Crystal record: Zn2PCl (P-6m2)

Zn2PCl was built from Zn2PF (P3m1; itself made from ZnO by substitution) by replacing F by Cl.

How was it computed?
Structure relaxed by r2SCAN in the program VASP. Relaxed separately: PBEsol (Quantum ESPRESSO), the machine-learned potential SevenNet-l3i5 and r2SCAN+D3(BJ) (GPAW).

Computing times, on virtual CPUs of a shared Intel Xeon server
Method | k-points | One run
r2SCAN (VASP) | 11×11×8 | not given
r2SCAN (GPAW) | 11×11×8 | 2.1 min on 4 CPUs
PBEsol (Quantum ESPRESSO) | 11×11×8 | not given
r2SCAN+D3(BJ) (GPAW) | 11×11×8 | 2.1 min on 4 CPUs
SevenNet-l3i5 | n/a | under 1 s on 1 CPU
One run is the wall time to compute the 4-atom cell from scratch, at fixed geometry with those k-points, plus any analysis of its bands, orbitals and charges, which differs between methods.

A machine-learned potential finds that this structure, once disturbed, distorts and gains at least 181 meV per atom. The formation energy's elemental references include orthorhombic P. The density of states is a broadened average over interpolated bands, and can be 20% or more from the value at the Fermi level itself.

Where are the atoms?
The crystal is hexagonal, P-6m2 (No. 187), with a = 4.230 Å, c = 5.223 Å. Its sites are Cl 1b (0, 0, 1/2); P 1e (2/3, 1/3, 0); Zn 1a (0, 0, 0), 1f (2/3, 1/3, 1/2).

What does the calculation predict?
Property | Method and value
Formation energy (eV/atom) | r2SCAN gives −0.387, PBEsol gives −0.277, SevenNet-l3i5 gives −0.235, r2SCAN+D3(BJ) gives −0.400
Volume per atom (Å³) | r2SCAN gives 20.24, PBEsol gives 19.75, SevenNet-l3i5 gives 21.36, r2SCAN+D3(BJ) gives 19.83
Bulk modulus (GPa) | SevenNet-l3i5 gives 53
Density of states at E_F (states/eV per atom) | r2SCAN gives 0.12, PBEsol gives 0.15, r2SCAN+D3(BJ) gives 0.12
Highest phonon at Γ (cm⁻¹) | SevenNet-l3i5 gives 246

It has no band gap in r2SCAN.

What is known of its stability?
At 0 K, local-orbital LDA in the program CP2K finds it unstable, with imaginary vibration at the zone centre (down to 67i cm⁻¹).